Relaxed structures: Mg2Zn3Se4Te

A uniaxial stress strained Mg2Zn3Se4Te along [1-100]. Positive strain is tensile. Indices refer to the conventional cell of the ordered crystal (R3m). The atoms and the rest of the lattice relaxed, so that the only stress is the imposed one.

Mg2Zn3Se4Te (R3m), relaxed in LDA (CP2K):
{"group": "R3m", "cell": {"a": 4.091, "c": 50.811}, "sites": [["Mg", "3a", 0, 0, 0.1934], ["Mg", "3a", 0, 0, 0.6058], ["Se", "3a", 0, 0, 0.143], ["Se", "3a", 0, 0, 0.3523], ["Se", "3a", 0, 0, 0.7476], ["Se", "3a", 0, 0, 0.9569], ["Te", "3a", 0, 0, 0.5513], ["Zn", "3a", 0, 0, 0.0046], ["Zn", "3a", 0, 0, 0.3999], ["Zn", "3a", 0, 0, 0.7953]]}

Mg2Zn3Se4Te (R3m), -1.2% uniaxial strain along [1-100], relaxed in HSE06 (our DFT code):
{"group": "Cm", "cell": {"a": 7.112, "b": 4.176, "c": 17.351, "beta": 97.45}, "sites": [["Mg", "2a", 0.3072, 0.5, 0.4176], ["Mg", "2a", 0.3958, 0, 0.1842], ["Se", "2a", 0.0436, 0, 0.1325], ["Se", "2a", 0.1473, 0.5, 0.9442], ["Se", "2a", 0.2513, 0, 0.7561], ["Se", "2a", 0.355, 0.5, 0.5672], ["Te", "2a", 0.4483, 0, 0.3457], ["Zn", "2a", 0.1006, 0.5, 0.8008], ["Zn", "2a", 0.2045, 0, 0.6128], ["Zn", "2a", 0.4966, 0.5, 0.9891]]}

Mg2Zn3Se4Te (R3m), -1.2% uniaxial strain along [1-100], relaxed in PBEsol (our DFT code):
{"group": "Cm", "cell": {"a": 7.039, "b": 4.134, "c": 17.25, "beta": 97.41}, "sites": [["Mg", "2a", 0.1041, 0.5, 0.8165], ["Mg", "2a", 0.1924, 0, 0.5807], ["Se", "2a", 0.1446, 0, 0.4305], ["Se", "2a", 0.2486, 0.5, 0.2432], ["Se", "2a", 0.3529, 0, 0.0567], ["Se", "2a", 0.457, 0.5, 0.87], ["Te", "2a", 0.0521, 0.5, 0.6549], ["Zn", "2a", 0.0037, 0, 0.0125], ["Zn", "2a", 0.2952, 0.5, 0.3857], ["Zn", "2a", 0.3994, 0, 0.1993]]}

Mg2Zn3Se4Te (R3m), -1.2% uniaxial strain along [1-100], relaxed in r2SCAN (our DFT code):
{"group": "Cm", "cell": {"a": 7.085, "b": 4.16, "c": 17.288, "beta": 97.43}, "sites": [["Mg", "2a", 0.1043, 0.5, 0.8164], ["Mg", "2a", 0.1926, 0, 0.5817], ["Se", "2a", 0.1447, 0, 0.4317], ["Se", "2a", 0.2486, 0.5, 0.2435], ["Se", "2a", 0.3528, 0, 0.0562], ["Se", "2a", 0.4567, 0.5, 0.8687], ["Te", "2a", 0.0518, 0.5, 0.6545], ["Zn", "2a", 0.0036, 0, 0.0117], ["Zn", "2a", 0.2954, 0.5, 0.3864], ["Zn", "2a", 0.3995, 0, 0.1993]]}

Mg2Zn3Se4Te (R3m), -1.2% uniaxial strain along [1-100], relaxed in r2SCAN+D3(BJ) (our DFT code):
{"group": "Cm", "cell": {"a": 7.042, "b": 4.136, "c": 17.197, "beta": 97.4}, "sites": [["Mg", "2a", 0.1044, 0.5, 0.8163], ["Mg", "2a", 0.1924, 0, 0.5815], ["Se", "2a", 0.1447, 0, 0.4316], ["Se", "2a", 0.2486, 0.5, 0.2435], ["Se", "2a", 0.3529, 0, 0.0562], ["Se", "2a", 0.4569, 0.5, 0.8687], ["Te", "2a", 0.0517, 0.5, 0.6547], ["Zn", "2a", 0.0036, 0, 0.0118], ["Zn", "2a", 0.2953, 0.5, 0.3864], ["Zn", "2a", 0.3994, 0, 0.1993]]}

Mg2Zn3Se4Te (R3m), -2.4% uniaxial strain along [1-100], relaxed in HSE06 (our DFT code):
{"group": "Cm", "cell": {"a": 7.026, "b": 4.198, "c": 17.364, "beta": 96.88}, "sites": [["Mg", "2a", 0.1034, 0.5, 0.8156], ["Mg", "2a", 0.1911, 0, 0.5823], ["Se", "2a", 0.1457, 0, 0.4329], ["Se", "2a", 0.2495, 0.5, 0.2441], ["Se", "2a", 0.3538, 0, 0.056], ["Se", "2a", 0.4574, 0.5, 0.8678], ["Te", "2a", 0.0517, 0.5, 0.6545], ["Zn", "2a", 0.0032, 0, 0.0108], ["Zn", "2a", 0.2951, 0.5, 0.387], ["Zn", "2a", 0.399, 0, 0.1991]]}

Mg2Zn3Se4Te (R3m), -2.4% uniaxial strain along [1-100], relaxed in PBEsol (our DFT code):
{"group": "Cm", "cell": {"a": 6.954, "b": 4.156, "c": 17.264, "beta": 96.86}, "sites": [["Mg", "2a", 0.1028, 0.5, 0.8163], ["Mg", "2a", 0.191, 0, 0.5805], ["Se", "2a", 0.1456, 0, 0.4306], ["Se", "2a", 0.2495, 0.5, 0.2434], ["Se", "2a", 0.3538, 0, 0.0568], ["Se", "2a", 0.4576, 0.5, 0.8702], ["Te", "2a", 0.0525, 0.5, 0.6551], ["Zn", "2a", 0.0032, 0, 0.0123], ["Zn", "2a", 0.295, 0.5, 0.3855], ["Zn", "2a", 0.3989, 0, 0.1991]]}

Mg2Zn3Se4Te (R3m), -2.4% uniaxial strain along [1-100], relaxed in r2SCAN (our DFT code):
{"group": "Cm", "cell": {"a": 6.999, "b": 4.183, "c": 17.3, "beta": 96.85}, "sites": [["Mg", "2a", 0.1033, 0.5, 0.8161], ["Mg", "2a", 0.1911, 0, 0.5815], ["Se", "2a", 0.1456, 0, 0.4318], ["Se", "2a", 0.2494, 0.5, 0.2437], ["Se", "2a", 0.3538, 0, 0.0564], ["Se", "2a", 0.4576, 0.5, 0.8689], ["Te", "2a", 0.0519, 0.5, 0.6547], ["Zn", "2a", 0.0033, 0, 0.0115], ["Zn", "2a", 0.295, 0.5, 0.3862], ["Zn", "2a", 0.399, 0, 0.1991]]}

Mg2Zn3Se4Te (R3m), -2.4% uniaxial strain along [1-100], relaxed in r2SCAN+D3(BJ) (our DFT code):
{"group": "Cm", "cell": {"a": 6.957, "b": 4.159, "c": 17.208, "beta": 96.79}, "sites": [["Mg", "2a", 0.1036, 0.5, 0.8161], ["Mg", "2a", 0.1908, 0, 0.5813], ["Se", "2a", 0.1455, 0, 0.4317], ["Se", "2a", 0.2495, 0.5, 0.2436], ["Se", "2a", 0.354, 0, 0.0564], ["Se", "2a", 0.4579, 0.5, 0.8689], ["Te", "2a", 0.0516, 0.5, 0.6548], ["Zn", "2a", 0.0034, 0, 0.0117], ["Zn", "2a", 0.2948, 0.5, 0.3863], ["Zn", "2a", 0.3989, 0, 0.1992]]}

Mg2Zn3Se4Te (R3m), -3.6% uniaxial strain along [1-100], relaxed in HSE06 (our DFT code):
{"group": "Cm", "cell": {"a": 6.939, "b": 4.222, "c": 17.371, "beta": 96.25}, "sites": [["Mg", "2a", 0.1029, 0.5, 0.8154], ["Mg", "2a", 0.1891, 0, 0.5821], ["Se", "2a", 0.1462, 0, 0.4331], ["Se", "2a", 0.2504, 0.5, 0.2442], ["Se", "2a", 0.3551, 0, 0.0561], ["Se", "2a", 0.4588, 0.5, 0.8679], ["Te", "2a", 0.0514, 0.5, 0.6547], ["Zn", "2a", 0.0032, 0, 0.0106], ["Zn", "2a", 0.2943, 0.5, 0.3869], ["Zn", "2a", 0.3985, 0, 0.1989]]}

Mg2Zn3Se4Te (R3m), -3.6% uniaxial strain along [1-100], relaxed in PBEsol (our DFT code):
{"group": "Cm", "cell": {"a": 6.868, "b": 4.182, "c": 17.268, "beta": 96.13}, "sites": [["Mg", "2a", 0.1028, 0.5, 0.8161], ["Mg", "2a", 0.1886, 0, 0.5804], ["Se", "2a", 0.1461, 0, 0.4308], ["Se", "2a", 0.2504, 0.5, 0.2436], ["Se", "2a", 0.3552, 0, 0.057], ["Se", "2a", 0.4593, 0.5, 0.8704], ["Te", "2a", 0.0516, 0.5, 0.6552], ["Zn", "2a", 0.0034, 0, 0.0122], ["Zn", "2a", 0.2942, 0.5, 0.3854], ["Zn", "2a", 0.3985, 0, 0.199]]}

Mg2Zn3Se4Te (R3m), -3.6% uniaxial strain along [1-100], relaxed in r2SCAN (our DFT code):
{"group": "Cm", "cell": {"a": 6.913, "b": 4.207, "c": 17.304, "beta": 96.18}, "sites": [["Mg", "2a", 0.1032, 0.5, 0.816], ["Mg", "2a", 0.1888, 0, 0.5814], ["Se", "2a", 0.1459, 0, 0.432], ["Se", "2a", 0.2503, 0.5, 0.2438], ["Se", "2a", 0.3552, 0, 0.0565], ["Se", "2a", 0.4592, 0.5, 0.869], ["Te", "2a", 0.0512, 0.5, 0.6548], ["Zn", "2a", 0.0035, 0, 0.0114], ["Zn", "2a", 0.2942, 0.5, 0.3861], ["Zn", "2a", 0.3986, 0, 0.199]]}

Mg2Zn3Se4Te (R3m), -3.6% uniaxial strain along [1-100], relaxed in r2SCAN+D3(BJ) (our DFT code):
{"group": "Cm", "cell": {"a": 6.872, "b": 4.184, "c": 17.211, "beta": 96.09}, "sites": [["Mg", "2a", 0.1035, 0.5, 0.8159], ["Mg", "2a", 0.1885, 0, 0.5812], ["Se", "2a", 0.1459, 0, 0.4319], ["Se", "2a", 0.2503, 0.5, 0.2438], ["Se", "2a", 0.3553, 0, 0.0565], ["Se", "2a", 0.4595, 0.5, 0.8691], ["Te", "2a", 0.051, 0.5, 0.655], ["Zn", "2a", 0.0035, 0, 0.0115], ["Zn", "2a", 0.294, 0.5, 0.3861], ["Zn", "2a", 0.3984, 0, 0.199]]}

Mg2Zn3Se4Te (R3m), -3.6% uniaxial strain along [1-100], other dimensions held, relaxed in HSE06 (our DFT code):
{"group": "Cm", "cell": {"a": 6.939, "b": 4.156, "c": 17.322, "beta": 97.67}, "sites": [["Mg", "2a", 0.0952, 0.5, 0.8151], ["Mg", "2a", 0.1941, 0, 0.5818], ["Se", "2a", 0.1514, 0, 0.4331], ["Se", "2a", 0.2512, 0.5, 0.2443], ["Se", "2a", 0.3519, 0, 0.0562], ["Se", "2a", 0.4517, 0.5, 0.868], ["Te", "2a", 0.0579, 0.5, 0.655], ["Zn", "2a", 0.2987, 0.5, 0.3869], ["Zn", "2a", 0.3986, 0, 0.1989], ["Zn", "2a", 0.4992, 0.5, 0.0107]]}

Mg2Zn3Se4Te (R3m), -3.6% uniaxial strain along [1-100], other dimensions held, relaxed in PBEsol (our DFT code):
{"group": "Cm", "cell": {"a": 6.868, "b": 4.113, "c": 17.22, "beta": 97.64}, "sites": [["Mg", "2a", 0.0874, 0.5, 0.8157], ["Mg", "2a", 0.2028, 0, 0.5801], ["Se", "2a", 0.1529, 0, 0.4308], ["Se", "2a", 0.2505, 0.5, 0.2436], ["Se", "2a", 0.3493, 0, 0.0571], ["Se", "2a", 0.4452, 0.5, 0.8705], ["Te", "2a", 0.0678, 0.5, 0.6557], ["Zn", "2a", 0.2999, 0.5, 0.3854], ["Zn", "2a", 0.3977, 0, 0.199], ["Zn", "2a", 0.4965, 0.5, 0.0122]]}

Mg2Zn3Se4Te (R3m), -3.6% uniaxial strain along [1-100], other dimensions held, relaxed in r2SCAN (our DFT code):
{"group": "Cm", "cell": {"a": 6.913, "b": 4.14, "c": 17.26, "beta": 97.67}, "sites": [["Mg", "2a", 0.0949, 0.5, 0.8157], ["Mg", "2a", 0.1941, 0, 0.5811], ["Se", "2a", 0.1515, 0, 0.432], ["Se", "2a", 0.2512, 0.5, 0.2439], ["Se", "2a", 0.3518, 0, 0.0566], ["Se", "2a", 0.4517, 0.5, 0.8691], ["Te", "2a", 0.0582, 0.5, 0.6552], ["Zn", "2a", 0.2987, 0.5, 0.3861], ["Zn", "2a", 0.3986, 0, 0.199], ["Zn", "2a", 0.4993, 0.5, 0.0114]]}

Mg2Zn3Se4Te (R3m), -3.6% uniaxial strain along [1-100], other dimensions held, relaxed in r2SCAN+D3(BJ) (our DFT code):
{"group": "Cm", "cell": {"a": 6.871, "b": 4.115, "c": 17.17, "beta": 97.67}, "sites": [["Mg", "2a", 0.0937, 0.5, 0.8156], ["Mg", "2a", 0.1949, 0, 0.5808], ["Se", "2a", 0.1521, 0, 0.432], ["Se", "2a", 0.2513, 0.5, 0.2439], ["Se", "2a", 0.3516, 0, 0.0566], ["Se", "2a", 0.4507, 0.5, 0.8692], ["Te", "2a", 0.0593, 0.5, 0.6554], ["Zn", "2a", 0.2991, 0.5, 0.3861], ["Zn", "2a", 0.3985, 0, 0.199], ["Zn", "2a", 0.4988, 0.5, 0.0115]]}

Mg2Zn3Se4Te (R3m), -3.6% uniaxial strain along [1-100], other dimensions held, relaxed in LDA (CP2K):
{"group": "Cm", "cell": {"a": 6.83, "b": 4.09, "c": 17.089, "beta": 97.66}, "sites": [["Mg", "2a", 0.0928, 0.5, 0.8157], ["Mg", "2a", 0.1987, 0, 0.5797], ["Se", "2a", 0.1511, 0, 0.4301], ["Se", "2a", 0.2501, 0.5, 0.2436], ["Se", "2a", 0.3502, 0, 0.0573], ["Se", "2a", 0.4503, 0.5, 0.871], ["Te", "2a", 0.0633, 0.5, 0.6547], ["Zn", "2a", 0.2984, 0.5, 0.3855], ["Zn", "2a", 0.3975, 0, 0.1993], ["Zn", "2a", 0.4977, 0.5, 0.0131]]}
